Orthorhombic PtCoRh4Al6 from first principles

This crystal was derived from IrCo5Al6 (Cmmm) by replacing Ir by Pt, then replacing 80% of the Co by Rh in an ordered pattern.

Our DFT code relaxed the cell in PBEsol, with our DFT code's soft PAW datasets, plane waves to 420 eV, Gaussian smearing of 0.1 eV. That geometry also served for the hybrid HSE06 (our DFT code) and the hybrid HISS (our DFT code). A copy was also relaxed with the machine-learned potential PET-OMat-S.

Computing times, on virtual CPUs of a shared AMD EPYC server
Method | k-points | One run
PBEsol (our DFT code) | 8×8×5 | 74 s on 1 CPU
r2SCAN (VASP) | 8×8×5 | not given
HSE06 (our DFT code) | 8×8×5 | 2 min on 8 CPUs
HISS (our DFT code) | 8×8×5 | 91 s on 8 CPUs
PET-OMat-S | n/a | under 1 s on 1 CPU
PBEsol+DMFT (w2dynamics) | 10×6×10 | not given
One run is the wall time to compute the 12-atom cell from scratch, at fixed geometry with those k-points, plus any analysis of its bands, orbitals and charges, which differs between methods. DMFT's k-points and times are for primitive cells, which can have fewer atoms, and one run covers its bands and all the iterations of its loop.

The properties listed below are for a state with no moment on Co. HSE06 tends to make a metal's bands too wide and its moments too large, so a GGA is often nearer to measurement. HISS tends to make a metal's bands too wide and its moments too large, so a GGA is often nearer to measurement. HISS is a doubly range-separated hybrid on PBE, with exact exchange only at middle range. The density of states is a broadened average over interpolated bands, and can be 20% or more from the value at the Fermi level itself. A review of the runs doubts the formation energy from r2SCAN (VASP), HSE06 (our DFT code) and HISS (our DFT code), as a missing or small moment may come from starting with too little spin, or none.

The crystal is orthorhombic, Amm2 (No. 38), with a = 6.223 Å, b = 4.096 Å, c = 12.290 Å. Its sites are Al 4c (0.241, 0, 0.4968), 4c (0.244, 0, 0.1715), 4c (0.241, 0, 0.8318); Rh 2a (0, 0, 0.9988), 2a (0, 0, 0.6667), 2b (1/2, 0, 0.3344), 2b (1/2, 0, 0.6656); Co 2a (0, 0, 0.3339); Pt 2b (1/2, 0, 0.0006).

Property | Method and value
Formation energy (eV/atom) | PBEsol gives −0.969, PET-OMat-S gives −0.963
Volume per atom (Å³) | PBEsol gives 13.05, PET-OMat-S gives 13.43
Bulk modulus (GPa) | PET-OMat-S gives 184
Density of states within 0.4 eV of E_F (states/eV per atom) | PBEsol gives 0.36, HSE06 gives 0.23, HISS gives 0.21

It has no band gap in PBEsol, and the states at the Fermi level are mainly Rh d and Co d. It has none in HSE06 or HISS either. Dynamical mean-field theory (PBEsol+DMFT in w2dynamics; U = 7.3 eV and J = 0.88 eV on Co d; U = 4.5 eV and J = 0.67 eV on Rh d) describes the paramagnet at 600 K. Such results depend on U and J. The paramagnet is a Fermi liquid. It has a mass enhancement of 1.2 and no large unscreened d moment.

At 0 K, PET-OMat-S finds no imaginary vibration at the zone centre. Its PBEsol energy of mixing from PtCo5Al6 and PtRh5Al6 in the Cmmm structure is +9 meV/atom.